Relaxed structures: Mo5Si3

In Mo5Si3, one Mo atom in 20 (15-fold site) was replaced by Mg or Hf. All runs used one cell of 32 atoms, in which the atoms and the lattice relaxed.

Mo5Si3 (C2/c), relaxed in SOGGA (VASP):
{"group": "C2/c", "cell": {"a": 10.745, "b": 9.585, "c": 4.859, "beta": 116.87}, "sites": [["Mo", "4e", 0, 0.5, 0.25], ["Mo", "8f", 0.0765, 0.2242, 0.0767], ["Mo", "8f", 0.2242, 0.0765, 0.7243], ["Si", "4e", 0, 0, 0.75], ["Si", "8f", 0.1676, 0.3324, 0.6676]]}

Mo5Si3 (C2/c), relaxed in r2SCAN+D3(BJ) (our DFT code):
{"group": "C2/c", "cell": {"a": 10.763, "b": 9.599, "c": 4.87, "beta": 116.89}, "sites": [["Mo", "4e", 0, 0.5, 0.75], ["Mo", "8f", 0.0768, 0.2239, 0.077], ["Mo", "8f", 0.2239, 0.0768, 0.724], ["Si", "4e", 0, 0.0001, 0.75], ["Si", "8f", 0.1673, 0.3327, 0.6674]]}

Mg substituting for Mo (15-fold site) in Mo5Si3 (C2/c), 1 in 20, relaxed in r2SCAN (our DFT code):
32
Lattice="-4.8206 -4.8176 2.4581 -4.8291 4.8263 -2.4579 0.0002 -0.001 -9.8339" pbc="T T T"
Si -4.839 4.808 -11.077
Mo -7.503 0.726 -9.828
Si -3.218 1.637 -9.826
Mo -5.604 2.648 -9.836
Mo -4.823 -0.002 -8.616
Si -4.842 4.809 -8.599
Mo -5.545 -2.679 -7.424
Si -3.207 -1.589 -7.4
Mo -7.506 -0.699 -7.381
Mo -2.129 0.779 -7.394
Si -6.413 1.624 -7.374
Mo -4.104 2.664 -7.37
Mo -4.806 -0.011 -6.147
Si -4.835 4.809 -6.137
Mg -4.107 -2.623 -4.918
Si -6.458 -1.599 -4.917
Mo -2.128 -0.704 -4.915
Mo -7.501 0.741 -4.931
Si -3.213 1.631 -4.923
Mo -5.581 2.653 -4.912
Mo -4.804 -0.011 -3.685
Si -4.834 4.809 -3.688
Mo -7.49 -0.714 -2.453
Si -6.429 1.61 -2.47
Mo -4.084 2.65 -2.46
Mo -5.558 -2.689 -2.413
Si -3.211 -1.59 -2.427
Mo -2.162 0.761 -2.438
Mo -4.832 0.001 -1.22
Mo -4.058 -2.677 -0.006
Si -6.425 -1.619 0.008
Mo -2.16 -0.743 0.002

Mg substituting for Mo (15-fold site) in Mo5Si3 (C2/c), 1 in 20, relaxed in PBEsol (our DFT code):
32
Lattice="-4.8022 -4.7994 2.4468 -4.8092 4.8067 -2.4464 0.0004 -0.0002 -9.7868" pbc="T T T"
Si -4.818 4.787 -11.024
Mo -7.47 0.723 -9.78
Si -3.2 1.63 -9.777
Mo -5.574 2.632 -9.79
Mo -4.806 0 -8.574
Si -4.821 4.788 -8.558
Mo -5.523 -2.664 -7.384
Si -3.193 -1.585 -7.368
Mo -2.127 0.77 -7.358
Mo -7.469 -0.701 -7.345
Si -6.392 1.619 -7.337
Mo -4.089 2.649 -7.335
Mo -4.789 -0.008 -6.118
Si -4.815 4.791 -6.107
Mg -4.09 -2.609 -4.894
Si -6.435 -1.595 -4.892
Mo -2.122 -0.7 -4.891
Mo -7.467 0.736 -4.907
Si -3.197 1.625 -4.901
Mo -5.555 2.64 -4.888
Mo -4.786 -0.008 -3.668
Si -4.814 4.79 -3.671
Si -6.407 1.607 -2.458
Mo -5.536 -2.673 -2.403
Si -3.195 -1.588 -2.413
Mo -7.457 -0.71 -2.442
Mo -2.157 0.754 -2.427
Mo -4.068 2.636 -2.448
Mo -4.813 0.002 -1.215
Mo -4.048 -2.663 -0.006
Si -6.404 -1.615 0.006
Mo -2.155 -0.737 0.002

Mg substituting for Mo (15-fold site) in Mo5Si3 (C2/c), 1 in 20, relaxed in SOGGA (VASP):
32
Lattice="-4.7935 -4.7908 2.4398 -4.8008 4.7984 -2.4393 0.0006 -0.0004 -9.759" pbc="T T T"
Si -4.808 4.779 -10.991
Mo -7.456 0.722 -9.751
Si -3.194 1.627 -9.751
Mo -5.562 2.629 -9.761
Mo -4.797 0 -8.549
Si -4.811 4.781 -8.534
Mo -5.515 -2.66 -7.361
Si -3.186 -1.584 -7.347
Mo -7.455 -0.702 -7.324
Mo -2.124 0.766 -7.337
Si -6.383 1.617 -7.315
Mo -4.082 2.646 -7.315
Mo -4.781 -0.006 -6.101
Si -4.806 4.783 -6.091
Mg -4.082 -2.606 -4.88
Si -6.423 -1.593 -4.877
Mo -2.119 -0.699 -4.879
Mo -7.453 0.735 -4.892
Si -3.19 1.624 -4.886
Mo -5.544 2.637 -4.874
Mo -4.778 -0.007 -3.657
Si -4.805 4.783 -3.66
Si -6.397 1.606 -2.451
Mo -5.526 -2.669 -2.399
Si -3.189 -1.586 -2.405
Mo -7.444 -0.709 -2.435
Mo -2.152 0.752 -2.421
Mo -4.061 2.633 -2.441
Mo -4.805 0.002 -1.212
Mo -4.042 -2.659 -0.005
Si -6.393 -1.612 0.005
Mo -2.15 -0.735 0.003

Mg substituting for Mo (15-fold site) in Mo5Si3 (C2/c), 1 in 20, relaxed in r2SCAN+D3(BJ) (our DFT code):
32
Lattice="-4.8 -4.7972 2.4447 -4.808 4.8055 -2.4443 0.0004 -0.0007 -9.7793" pbc="T T T"
Si -4.817 4.789 -11.014
Mo -7.471 0.724 -9.771
Si -3.202 1.631 -9.771
Mo -5.577 2.638 -9.781
Mo -4.803 -0.002 -8.567
Si -4.82 4.79 -8.552
Mo -5.521 -2.666 -7.378
Si -3.192 -1.584 -7.356
Mo -2.12 0.775 -7.353
Mo -7.474 -0.697 -7.339
Si -6.389 1.618 -7.331
Mo -4.086 2.654 -7.33
Mo -4.786 -0.012 -6.113
Si -4.815 4.789 -6.103
Mg -4.089 -2.613 -4.891
Si -6.429 -1.594 -4.888
Mo -2.122 -0.704 -4.889
Mo -7.468 0.738 -4.904
Si -3.197 1.625 -4.896
Mo -5.556 2.642 -4.885
Mo -4.784 -0.011 -3.665
Si -4.813 4.789 -3.667
Si -6.402 1.604 -2.456
Mo -5.533 -2.677 -2.403
Si -3.196 -1.586 -2.417
Mo -7.459 -0.711 -2.44
Mo -2.152 0.757 -2.425
Mo -4.065 2.64 -2.446
Mo -4.811 0.001 -1.214
Mo -4.041 -2.666 -0.006
Si -6.399 -1.613 0.007
Mo -2.151 -0.74 0.002

Mg substituting for Mo (15-fold site) in Mo5Si3 (C2/c), 1 in 20, relaxed in HSE06 (our DFT code):
32
Lattice="-4.7945 -4.7941 2.4477 -4.8054 4.8049 -2.4478 -0.0001 -0.0031 -9.7972" pbc="T T T"
Si -4.82 4.783 -11.036
Mo -7.459 0.712 -9.794
Si -3.204 1.636 -9.788
Mo -5.586 2.631 -9.796
Mo -4.793 -0.005 -8.583
Si -4.821 4.786 -8.566
Mo -5.51 -2.664 -7.405
Si -3.185 -1.581 -7.366
Mo -7.466 -0.69 -7.354
Mo -2.12 0.786 -7.368
Si -6.381 1.617 -7.352
Mo -4.084 2.649 -7.338
Mo -4.777 -0.013 -6.124
Si -4.813 4.785 -6.112
Mg -4.086 -2.611 -4.901
Si -6.426 -1.591 -4.903
Mo -2.127 -0.692 -4.899
Mo -7.458 0.741 -4.913
Si -3.198 1.631 -4.905
Mo -5.557 2.629 -4.895
Mo -4.777 -0.013 -3.67
Si -4.813 4.784 -3.673
Si -6.394 1.6 -2.458
Mo -4.065 2.63 -2.451
Mo -5.529 -2.678 -2.398
Si -3.19 -1.578 -2.422
Mo -7.445 -0.713 -2.444
Mo -2.16 0.767 -2.428
Mo -4.807 -0.001 -1.216
Mo -4.024 -2.659 -0.008
Si -6.387 -1.616 0.016
Mo -2.157 -0.74 0.003

Hf substituting for Mo (15-fold site) in Mo5Si3 (C2/c), 1 in 20, relaxed in r2SCAN (our DFT code):
32
Lattice="-4.8347 -4.8298 2.4596 -4.8425 4.8373 -2.4602 -0.0007 0 -9.8396" pbc="T T T"
Si -4.864 4.792 -11.095
Mo -7.529 0.733 -9.847
Si -3.229 1.634 -9.83
Mo -5.605 2.655 -9.845
Mo -4.831 -0.004 -8.622
Si -4.852 4.799 -8.596
Mo -5.588 -2.676 -7.423
Si -3.214 -1.599 -7.415
Mo -7.521 -0.691 -7.39
Mo -2.134 0.775 -7.392
Si -6.38 1.62 -7.378
Mo -4.092 2.672 -7.375
Mo -4.83 -0.008 -6.149
Si -4.838 4.832 -6.137
Hf -4.092 -2.654 -4.922
Si -6.503 -1.58 -4.927
Mo -2.122 -0.719 -4.918
Mo -7.515 0.759 -4.913
Si -3.229 1.615 -4.927
Mo -5.593 2.669 -4.914
Mo -4.844 0 -3.684
Si -4.848 4.827 -3.692
Mo -7.513 -0.729 -2.453
Si -6.458 1.621 -2.462
Mo -4.091 2.651 -2.464
Mo -5.595 -2.68 -2.417
Si -3.225 -1.59 -2.427
Mo -2.171 0.758 -2.446
Mo -4.847 0.006 -1.226
Mo -4.085 -2.677 -0.005
Si -6.449 -1.615 0.007
Mo -2.173 -0.741 0

Hf substituting for Mo (15-fold site) in Mo5Si3 (C2/c), 1 in 20, relaxed in PBEsol (our DFT code):
32
Lattice="-4.8148 -4.8098 2.448 -4.8227 4.8174 -2.4484 -0.0004 0 -9.7925" pbc="T T T"
Si -4.843 4.773 -11.041
Mo -7.493 0.73 -9.8
Si -3.212 1.629 -9.784
Mo -5.578 2.64 -9.798
Mo -4.813 -0.003 -8.579
Si -4.831 4.78 -8.555
Mo -5.562 -2.661 -7.385
Si -3.2 -1.594 -7.38
Mo -7.484 -0.69 -7.353
Mo -2.131 0.767 -7.357
Si -6.36 1.617 -7.342
Mo -4.078 2.658 -7.339
Mo -4.811 -0.005 -6.12
Si -4.818 4.812 -6.108
Hf -4.076 -2.643 -4.898
Si -6.475 -1.577 -4.902
Mo -2.118 -0.713 -4.894
Mo -7.48 0.752 -4.889
Si -3.213 1.612 -4.902
Mo -5.566 2.656 -4.891
Mo -4.824 0.001 -3.666
Si -4.828 4.807 -3.675
Si -6.435 1.618 -2.451
Mo -4.077 2.638 -2.452
Mo -5.571 -2.666 -2.408
Si -3.21 -1.588 -2.414
Mo -7.478 -0.723 -2.442
Mo -2.166 0.751 -2.434
Mo -4.827 0.006 -1.221
Mo -4.073 -2.661 -0.005
Si -6.426 -1.61 0.006
Mo -2.167 -0.734 -0.001

Hf substituting for Mo (15-fold site) in Mo5Si3 (C2/c), 1 in 20, relaxed in SOGGA (VASP):
32
Lattice="-4.806 -4.801 2.4406 -4.8143 4.8088 -2.4414 -0.0008 -0.0001 -9.7642" pbc="T T T"
Si -4.834 4.765 -11.008
Mo -7.481 0.729 -9.771
Si -3.206 1.627 -9.755
Mo -5.568 2.636 -9.769
Mo -4.805 -0.003 -8.555
Si -4.824 4.771 -8.532
Mo -5.552 -2.657 -7.362
Si -3.193 -1.592 -7.36
Mo -7.471 -0.69 -7.332
Mo -2.127 0.765 -7.336
Si -6.349 1.614 -7.319
Mo -4.07 2.654 -7.319
Mo -4.802 -0.006 -6.102
Si -4.81 4.804 -6.091
Hf -4.068 -2.638 -4.884
Si -6.464 -1.575 -4.885
Mo -2.115 -0.713 -4.88
Mo -7.468 0.752 -4.877
Si -3.206 1.611 -4.889
Mo -5.557 2.652 -4.877
Mo -4.814 0.002 -3.656
Si -4.819 4.799 -3.664
Mo -5.56 -2.662 -2.404
Si -3.203 -1.586 -2.406
Mo -7.466 -0.722 -2.435
Mo -2.16 0.749 -2.428
Si -6.425 1.616 -2.445
Mo -4.071 2.634 -2.445
Mo -4.819 0.007 -1.217
Mo -4.066 -2.657 -0.004
Si -6.416 -1.608 0.004
Mo -2.163 -0.733 -0.001

Hf substituting for Mo (15-fold site) in Mo5Si3 (C2/c), 1 in 20, relaxed in r2SCAN+D3(BJ) (our DFT code):
32
Lattice="-4.8142 -4.8095 2.4464 -4.8221 4.817 -2.4472 -0.0008 0 -9.7872" pbc="T T T"
Si -4.843 4.773 -11.036
Mo -7.498 0.731 -9.795
Si -3.214 1.628 -9.778
Mo -5.581 2.644 -9.793
Mo -4.812 -0.004 -8.576
Si -4.832 4.779 -8.551
Mo -5.564 -2.665 -7.382
Si -3.2 -1.593 -7.376
Mo -2.125 0.77 -7.353
Mo -7.489 -0.69 -7.35
Si -6.355 1.614 -7.337
Mo -4.075 2.662 -7.336
Mo -4.809 -0.008 -6.116
Si -4.817 4.811 -6.105
Hf -4.075 -2.644 -4.896
Si -6.475 -1.575 -4.899
Mo -2.114 -0.717 -4.892
Mo -7.484 0.756 -4.888
Si -3.214 1.61 -4.901
Mo -5.569 2.659 -4.888
Mo -4.823 0 -3.664
Si -4.828 4.807 -3.673
Mo -4.074 2.641 -2.451
Mo -5.571 -2.67 -2.406
Si -3.211 -1.584 -2.414
Mo -7.482 -0.726 -2.44
Mo -2.161 0.755 -2.434
Si -6.432 1.616 -2.45
Mo -4.826 0.006 -1.219
Mo -4.068 -2.666 -0.005
Si -6.423 -1.609 0.006
Mo -2.163 -0.737 0

Hf substituting for Mo (15-fold site) in Mo5Si3 (C2/c), 1 in 20, relaxed in HSE06 (our DFT code):
32
Lattice="-4.8138 -4.809 2.4493 -4.8216 4.816 -2.4509 -0.0016 -0.0001 -9.8007" pbc="T T T"
Si -4.849 4.767 -11.053
Mo -7.495 0.723 -9.81
Si -3.216 1.632 -9.787
Mo -5.585 2.636 -9.808
Mo -4.808 -0.004 -8.589
Si -4.833 4.774 -8.561
Mo -5.566 -2.659 -7.399
Si -3.196 -1.593 -7.387
Mo -7.488 -0.681 -7.363
Mo -2.128 0.778 -7.363
Si -6.349 1.613 -7.35
Mo -4.073 2.656 -7.344
Mo -4.81 -0.011 -6.125
Si -4.816 4.809 -6.111
Hf -4.077 -2.636 -4.903
Si -6.482 -1.573 -4.912
Mo -2.111 -0.716 -4.898
Mo -7.477 0.758 -4.893
Si -3.216 1.605 -4.911
Mo -5.577 2.648 -4.893
Mo -4.825 -0.001 -3.67
Si -4.83 4.805 -3.677
Si -6.432 1.612 -2.451
Mo -4.07 2.629 -2.456
Mo -5.572 -2.663 -2.402
Si -3.209 -1.577 -2.42
Mo -7.474 -0.73 -2.443
Mo -2.171 0.765 -2.436
Mo -4.825 0.005 -1.221
Mo -4.061 -2.661 -0.007
Si -6.415 -1.609 0.01
Mo -2.171 -0.742 0
